Relaxed structures: Sc2Ge2O7

The amount of Ag in Sc2Ge2O7 was varied, by putting it in place of one Sc atom in cells of 44 and 22 atoms. In each cell the atoms and the lattice relaxed.

Sc2Ge2O7 (C2/m), relaxed in r2SCAN+rVV10+SOC:
{"group": "C2/m", "cell": {"a": 6.558, "b": 8.664, "c": 4.908, "beta": 102.56}, "sites": [["Ge", "4i", 0.2376, 0, 0.4047], ["O", "2c", 0, 0, 0.5], ["O", "4i", 0.0868, 0.5, 0.2696], ["O", "8j", 0.239, 0.1676, 0.2059], ["Sc", "4g", 0, 0.3088, 0]]}

Ag substituting for Sc in Sc2Ge2O7 (C2/m), 12.5% Ag, relaxed in HSE06:
{"group": "C2", "cell": {"a": 12.796, "b": 8.79, "c": 10.663, "beta": 114.13}, "sites": [["Ag", "2b", 0, 0.5634, 0.5], ["Ge", "4c", 0.0028, 0.2473, 0.7156], ["Ge", "4c", 0.0188, 0.7533, 0.2177], ["Ge", "4c", 0.2148, 0.7513, 0.5176], ["Ge", "4c", 0.2325, 0.2515, 0.0346], ["O", "4c", 0.0232, 0.2489, 0.8891], ["O", "4c", 0.0463, 0.7683, 0.395], ["O", "4c", 0.0626, 0.4134, 0.6841], ["O", "4c", 0.0647, 0.09, 0.6697], ["O", "4c", 0.0658, 0.587, 0.1676], ["O", "4c", 0.0676, 0.9143, 0.1635], ["O", "4c", 0.1277, 0.7545, 0.8415], ["O", "4c", 0.1424, 0.2134, 0.3665], ["O", "4c", 0.1685, 0.5738, 0.5695], ["O", "4c", 0.1804, 0.4193, 0.0774], ["O", "4c", 0.1829, 0.0833, 0.0793], ["O", "4c", 0.1844, 0.9177, 0.589], ["O", "4c", 0.2352, 0.7532, 0.3623], ["O", "4c", 0.2387, 0.2506, 0.8738], ["Sc", "2a", 0, 0.0615, 0], ["Sc", "2a", 0, 0.4396, 0], ["Sc", "2b", 0, 0.9516, 0.5], ["Sc", "4c", 0.2444, 0.4373, 0.7538], ["Sc", "4c", 0.2488, 0.0634, 0.7536]]}

Ag substituting for Sc in Sc2Ge2O7 (C2/m), 12.5% Ag, relaxed in PBEsol:
{"group": "C2", "cell": {"a": 12.779, "b": 8.766, "c": 10.68, "beta": 114.27}, "sites": [["Ag", "2b", 0, 0.5603, 0.5], ["Ge", "4c", 0.0038, 0.2481, 0.7172], ["Ge", "4c", 0.0156, 0.7526, 0.217], ["Ge", "4c", 0.2147, 0.751, 0.5177], ["Ge", "4c", 0.2283, 0.2516, 0.0313], ["O", "4c", 0.0288, 0.2488, 0.8936], ["O", "4c", 0.0461, 0.7681, 0.396], ["O", "4c", 0.0638, 0.4168, 0.6875], ["O", "4c", 0.0647, 0.0892, 0.6695], ["O", "4c", 0.0652, 0.5857, 0.1681], ["O", "4c", 0.0665, 0.9148, 0.164], ["O", "4c", 0.1317, 0.7544, 0.838], ["O", "4c", 0.1432, 0.2131, 0.3574], ["O", "4c", 0.1702, 0.5699, 0.5683], ["O", "4c", 0.1795, 0.4225, 0.0773], ["O", "4c", 0.1816, 0.0799, 0.0783], ["O", "4c", 0.1837, 0.9204, 0.5877], ["O", "4c", 0.2377, 0.753, 0.3635], ["O", "4c", 0.2396, 0.2512, 0.8722], ["Sc", "2a", 0, 0.0592, 0], ["Sc", "2a", 0, 0.4419, 0], ["Sc", "2b", 0, 0.952, 0.5], ["Sc", "4c", 0.2456, 0.4387, 0.753], ["Sc", "4c", 0.249, 0.0636, 0.7529]]}

Ag substituting for Sc in Sc2Ge2O7 (C2/m), 12.5% Ag, relaxed in r2SCAN:
{"group": "C2", "cell": {"a": 12.806, "b": 8.765, "c": 10.677, "beta": 113.93}, "sites": [["Ag", "2b", 0, 0.5608, 0.5], ["Ge", "4c", 0.0026, 0.2476, 0.7162], ["Ge", "4c", 0.0174, 0.7529, 0.218], ["Ge", "4c", 0.215, 0.7511, 0.5171], ["Ge", "4c", 0.2328, 0.2517, 0.0346], ["O", "4c", 0.0229, 0.2489, 0.8894], ["O", "4c", 0.0469, 0.7687, 0.3955], ["O", "4c", 0.0635, 0.4148, 0.6872], ["O", "4c", 0.0649, 0.0897, 0.6706], ["O", "4c", 0.0654, 0.5864, 0.1684], ["O", "4c", 0.0668, 0.9145, 0.1641], ["O", "4c", 0.1289, 0.7539, 0.838], ["O", "4c", 0.1426, 0.2132, 0.3656], ["O", "4c", 0.1704, 0.572, 0.5688], ["O", "4c", 0.1802, 0.4206, 0.0761], ["O", "4c", 0.1823, 0.0825, 0.078], ["O", "4c", 0.1846, 0.9182, 0.5888], ["O", "4c", 0.2367, 0.7533, 0.3627], ["O", "4c", 0.2402, 0.251, 0.8746], ["Sc", "2a", 0, 0.0608, 0], ["Sc", "2a", 0, 0.4402, 0], ["Sc", "2b", 0, 0.9523, 0.5], ["Sc", "4c", 0.2451, 0.4386, 0.7537], ["Sc", "4c", 0.2489, 0.0631, 0.7537]]}

Ag substituting for Sc in Sc2Ge2O7 (C2/m), 12.5% Ag, relaxed in r2SCANh:
{"group": "C2", "cell": {"a": 12.768, "b": 8.746, "c": 10.649, "beta": 113.91}, "sites": [["Ag", "2b", 0, 0.5614, 0.5], ["Ge", "4c", 0.0023, 0.2476, 0.716], ["Ge", "4c", 0.018, 0.753, 0.2183], ["Ge", "4c", 0.2149, 0.751, 0.5171], ["Ge", "4c", 0.233, 0.2517, 0.0346], ["O", "4c", 0.0224, 0.2491, 0.8889], ["O", "4c", 0.0466, 0.7683, 0.3953], ["O", "4c", 0.0628, 0.4144, 0.6859], ["O", "4c", 0.0647, 0.09, 0.6705], ["O", "4c", 0.0657, 0.5867, 0.1685], ["O", "4c", 0.0671, 0.9145, 0.1643], ["O", "4c", 0.1284, 0.7538, 0.8395], ["O", "4c", 0.1427, 0.2133, 0.3663], ["O", "4c", 0.1694, 0.5724, 0.5685], ["O", "4c", 0.1804, 0.4201, 0.0762], ["O", "4c", 0.1826, 0.083, 0.0781], ["O", "4c", 0.1845, 0.9178, 0.5888], ["O", "4c", 0.2362, 0.7533, 0.3627], ["O", "4c", 0.2397, 0.2511, 0.8744], ["Sc", "2a", 0, 0.0611, 0], ["Sc", "2a", 0, 0.4401, 0], ["Sc", "2b", 0, 0.9521, 0.5], ["Sc", "4c", 0.2448, 0.4385, 0.7537], ["Sc", "4c", 0.2488, 0.0631, 0.7537]]}

Ag substituting for Sc in Sc2Ge2O7 (C2/m), 25% Ag, relaxed in HSE06:
22
Lattice="6.33 0 0.0877 -2.2154 -4.4513 -4.8811 -2.2154 4.4513 -4.8811" pbc="T T T"
O -1.138 0.136 -8.287
Ge -3.134 0.022 -7.854
O 1.439 -0.236 -7.69
Ge -0.057 0.001 -6.876
O -2.703 0.022 -6.14
O -0.373 1.434 -5.955
O -0.322 -1.421 -5.88
O 2.833 -2.932 -5.761
O 2.665 2.899 -5.792
Sc -2.215 -1.631 -4.881
Sc -2.215 1.636 -4.881
Sc 0.95 -2.66 -4.837
Ag 0.95 2.807 -4.837
O -0.934 -2.932 -3.913
O -0.765 2.899 -3.883
O 2.221 -1.421 -3.794
O 2.272 1.434 -3.719
O 4.602 0.022 -3.534
Ge 1.956 0.001 -2.798
O 0.46 -0.236 -1.985
Ge 5.033 0.022 -1.82
O 3.037 0.136 -1.388

Ag substituting for Sc in Sc2Ge2O7 (C2/m), 25% Ag, relaxed in PBEsol:
22
Lattice="6.3399 0 0.0908 -2.2212 -4.4333 -4.8846 -2.2212 4.4333 -4.8846" pbc="T T T"
O -1.154 0.135 -8.303
Ge -3.137 0.02 -7.857
O 1.428 -0.243 -7.746
Ge -0.058 0 -6.89
O -2.717 0.026 -6.128
O -0.397 1.456 -5.988
O -0.327 -1.425 -5.883
O 2.83 -2.901 -5.764
O 2.674 2.854 -5.82
Sc -2.221 -1.623 -4.885
Sc -2.221 1.651 -4.885
Sc 0.949 -2.642 -4.839
Ag 0.949 2.768 -4.839
O -0.933 -2.901 -3.915
O -0.776 2.854 -3.859
O 2.225 -1.425 -3.796
O 2.294 1.456 -3.691
O 4.615 0.026 -3.551
Ge 1.955 0 -2.789
O 0.469 -0.243 -1.932
Ge 5.034 0.02 -1.821
O 3.051 0.135 -1.375

Ag substituting for Sc in Sc2Ge2O7 (C2/m), 25% Ag, relaxed in r2SCAN:
22
Lattice="6.3509 0 0.0875 -2.2226 -4.4427 -4.8796 -2.2226 4.4427 -4.8796" pbc="T T T"
O -1.15 0.134 -8.286
Ge -3.146 0.021 -7.849
O 1.437 -0.224 -7.723
Ge -0.053 -0.002 -6.888
O -2.732 0.021 -6.13
O -0.391 1.44 -5.979
O -0.323 -1.422 -5.889
O 2.84 -2.919 -5.765
O 2.687 2.878 -5.814
Sc -2.223 -1.629 -4.88
Sc -2.223 1.646 -4.88
Sc 0.953 -2.652 -4.836
Ag 0.953 2.779 -4.836
O -0.934 -2.919 -3.907
O -0.781 2.878 -3.858
O 2.229 -1.422 -3.783
O 2.296 1.44 -3.692
O 4.638 0.021 -3.542
Ge 1.958 -0.002 -2.784
O 0.469 -0.224 -1.949
Ge 5.051 0.021 -1.822
O 3.056 0.134 -1.386

Ag substituting for Sc in Sc2Ge2O7 (C2/m), 25% Ag, relaxed in r2SCAN+rVV10+SOC:
22
Lattice="6.3444 0 0.0973 -2.2281 -4.415 -4.8655 -2.2281 4.415 -4.8655" pbc="T T T"
O -1.164 0.132 -8.266
Ge -3.152 0.019 -7.824
O 1.423 -0.235 -7.721
Ge -0.061 0.001 -6.878
O -2.75 0.027 -6.106
O -0.403 1.446 -5.978
O -0.335 -1.413 -5.875
O 2.664 2.84 -5.807
O 2.826 -2.891 -5.747
Sc -2.228 -1.618 -4.866
Sc -2.228 1.654 -4.866
Sc 0.944 -2.628 -4.817
Ag 0.944 2.743 -4.817
O -0.938 -2.891 -3.887
O 2.223 -1.413 -3.758
O -0.776 2.84 -3.827
O 2.291 1.446 -3.655
O 4.638 0.027 -3.528
Ge 1.949 0.001 -2.756
O 0.465 -0.235 -1.913
Ge 5.041 0.019 -1.81
O 3.052 0.132 -1.367

Ag substituting for Sc in Sc2Ge2O7 (C2/m), 25% Ag, relaxed in r2SCANh:
22
Lattice="6.331 0 0.0913 -2.2187 -4.432 -4.8673 -2.2187 4.432 -4.8673" pbc="T T T"
O -1.148 0.135 -8.264
Ge -3.14 0.021 -7.83
O 1.433 -0.233 -7.688
Ge -0.057 0 -6.869
O -2.722 0.024 -6.119
O -0.384 1.433 -5.955
O -0.327 -1.416 -5.874
O 2.664 2.875 -5.79
O 2.829 -2.914 -5.748
Sc -2.219 -1.624 -4.867
Sc -2.219 1.642 -4.867
Sc 0.947 -2.645 -4.822
Ag 0.947 2.778 -4.822
O -0.936 -2.914 -3.895
O -0.77 2.875 -3.854
O 2.22 -1.416 -3.769
O 2.278 1.433 -3.688
O 4.616 0.024 -3.525
Ge 1.951 0 -2.774
O 0.461 -0.233 -1.955
Ge 5.033 0.021 -1.814
O 3.042 0.135 -1.379
